Relaxed structures: BeO

In BeO, one O atom in 27 was replaced by N, S or Cl. All runs used one cell of 54 atoms, in which the atoms and the lattice relaxed.

BeO (F-43m), relaxed in r2SCAN+D3(BJ)-ATM:
{"group": "F-43m", "cell": {"a": 3.789}, "sites": [["Be", "4a", 0, 0, 0], ["O", "4d", 0.25, 0.25, 0.75]]}

N substituting for O in BeO (F-43m), 1 in 27, spin-polarized, relaxed in r2SCAN:
{"group": "F-43m", "cell": {"a": 11.41}, "sites": [["Be", "4a", 0, 0, 0], ["Be", "16e", 0.1651, 0.1651, 0.6651], ["Be", "16e", 0.1667, 0.1667, 0.3333], ["Be", "24f", 0, 0, 0.3337], ["Be", "48h", 0, 0.1667, 0.1667], ["N", "4d", 0.25, 0.25, 0.75], ["O", "16e", 0.0833, 0.0833, 0.4167], ["O", "16e", 0.0833, 0.0833, 0.0833], ["O", "24g", 0.0833, 0.25, 0.25], ["O", "48h", 0.0825, 0.0825, 0.7501]]}

N substituting for O in BeO (F-43m), 1 in 27, spin-polarized, relaxed in PBEsol:
{"group": "F-43m", "cell": {"a": 11.418}, "sites": [["Be", "4a", 0, 0, 0], ["Be", "16e", 0.1652, 0.1652, 0.6652], ["Be", "16e", 0.1667, 0.1667, 0.3333], ["Be", "24f", 0, 0, 0.3337], ["Be", "48h", 0, 0.1667, 0.1667], ["N", "4d", 0.25, 0.25, 0.75], ["O", "16e", 0.0833, 0.0833, 0.4167], ["O", "16e", 0.0833, 0.0833, 0.0833], ["O", "24g", 0.0833, 0.25, 0.25], ["O", "48h", 0.0825, 0.0825, 0.7501]]}

N substituting for O in BeO (F-43m), 1 in 27, spin-polarized, relaxed in r2SCAN+D3(BJ)-ATM:
{"group": "F-43m", "cell": {"a": 11.388}, "sites": [["Be", "4a", 0, 0, 0], ["Be", "16e", 0.1651, 0.1651, 0.6651], ["Be", "16e", 0.1667, 0.1667, 0.3333], ["Be", "24f", 0, 0, 0.3337], ["Be", "48h", 0, 0.1667, 0.1667], ["N", "4d", 0.25, 0.25, 0.75], ["O", "16e", 0.0833, 0.0833, 0.4167], ["O", "16e", 0.0833, 0.0833, 0.0833], ["O", "24g", 0.0833, 0.25, 0.25], ["O", "48h", 0.0825, 0.0825, 0.7501]]}

S substituting for O in BeO (F-43m), 1 in 27, relaxed in r2SCAN:
{"group": "F-43m", "cell": {"a": 11.526}, "sites": [["Be", "4a", 0, 0, 0], ["Be", "16e", 0.1544, 0.1544, 0.6544], ["Be", "16e", 0.1666, 0.1666, 0.3334], ["Be", "24f", 0, 0, 0.3332], ["Be", "48h", 0.0005, 0.1666, 0.1666], ["O", "16e", 0.0832, 0.0832, 0.4168], ["O", "16e", 0.0833, 0.0833, 0.0833], ["O", "24g", 0.0833, 0.25, 0.25], ["O", "48h", 0.0798, 0.0798, 0.7494], ["S", "4d", 0.25, 0.25, 0.75]]}

S substituting for O in BeO (F-43m), 1 in 27, relaxed in PBEsol:
{"group": "F-43m", "cell": {"a": 11.53}, "sites": [["Be", "4a", 0, 0, 0], ["Be", "16e", 0.1543, 0.1543, 0.6543], ["Be", "16e", 0.1666, 0.1666, 0.3334], ["Be", "24f", 0, 0, 0.3333], ["Be", "48h", 0.0005, 0.1666, 0.1666], ["O", "16e", 0.0832, 0.0832, 0.4168], ["O", "16e", 0.0833, 0.0833, 0.0833], ["O", "24g", 0.0833, 0.25, 0.25], ["O", "48h", 0.0798, 0.0798, 0.7496], ["S", "4d", 0.25, 0.25, 0.75]]}

S substituting for O in BeO (F-43m), 1 in 27, relaxed in r2SCAN+D3(BJ)-ATM:
{"group": "F-43m", "cell": {"a": 11.502}, "sites": [["Be", "4a", 0, 0, 0], ["Be", "16e", 0.1544, 0.1544, 0.6544], ["Be", "16e", 0.1666, 0.1666, 0.3334], ["Be", "24f", 0, 0, 0.3332], ["Be", "48h", 0.0005, 0.1666, 0.1666], ["O", "16e", 0.0832, 0.0832, 0.4168], ["O", "16e", 0.0833, 0.0833, 0.0833], ["O", "24g", 0.0833, 0.25, 0.25], ["O", "48h", 0.0798, 0.0798, 0.7495], ["S", "4d", 0.25, 0.25, 0.75]]}

S substituting for O in BeO (F-43m), 1 in 27, relaxed in HSE06:
{"group": "F-43m", "cell": {"a": 11.501}, "sites": [["Be", "4a", 0, 0, 0], ["Be", "16e", 0.1543, 0.1543, 0.6543], ["Be", "16e", 0.1666, 0.1666, 0.3334], ["Be", "24f", 0, 0, 0.3332], ["Be", "48h", 0.0005, 0.1666, 0.1666], ["O", "16e", 0.0832, 0.0832, 0.4168], ["O", "16e", 0.0833, 0.0833, 0.0833], ["O", "24g", "1/12", 0.25, 0.25], ["O", "48h", 0.0798, 0.0798, 0.7494], ["S", "4d", 0.25, 0.25, 0.75]]}

Cl substituting for O in BeO (F-43m), 1 in 27, spin-polarized, relaxed in r2SCAN:
{"group": "F-43m", "cell": {"a": 11.52}, "sites": [["Be", "4a", 0, 0, 0], ["Be", "16e", 0.1504, 0.1504, 0.6504], ["Be", "16e", 0.1668, 0.1668, 0.3332], ["Be", "24f", 0, 0, 0.3339], ["Be", "48h", 0.0014, 0.1664, 0.1664], ["Cl", "4d", 0.25, 0.25, 0.75], ["O", "16e", 0.0835, 0.0835, 0.0835], ["O", "16e", 0.0835, 0.0835, 0.4165], ["O", "24g", 0.0833, 0.25, 0.25], ["O", "48h", 0.0811, 0.0811, 0.7495]]}

Cl substituting for O in BeO (F-43m), 1 in 27, spin-polarized, relaxed in PBEsol:
{"group": "F-43m", "cell": {"a": 11.524}, "sites": [["Be", "4a", 0, 0, 0], ["Be", "16e", 0.1503, 0.1503, 0.6503], ["Be", "16e", 0.1668, 0.1668, 0.3332], ["Be", "24f", 0, 0, 0.334], ["Be", "48h", 0.0013, 0.1664, 0.1664], ["Cl", "4d", 0.25, 0.25, 0.75], ["O", "16e", 0.0834, 0.0834, 0.0834], ["O", "16e", 0.0836, 0.0836, 0.4164], ["O", "24g", 0.0833, 0.25, 0.25], ["O", "48h", 0.0811, 0.0811, 0.7498]]}

Cl substituting for O in BeO (F-43m), 1 in 27, spin-polarized, relaxed in r2SCAN+D3(BJ)-ATM:
{"group": "F-43m", "cell": {"a": 11.496}, "sites": [["Be", "4a", 0, 0, 0], ["Be", "16e", 0.1505, 0.1505, 0.6505], ["Be", "16e", 0.1668, 0.1668, 0.3332], ["Be", "24f", 0, 0, 0.3339], ["Be", "48h", 0.0013, 0.1664, 0.1664], ["Cl", "4d", 0.25, 0.25, 0.75], ["O", "16e", 0.0834, 0.0834, 0.0834], ["O", "16e", 0.0835, 0.0835, 0.4165], ["O", "24g", 0.0833, 0.25, 0.25], ["O", "48h", 0.0811, 0.0811, 0.7496]]}
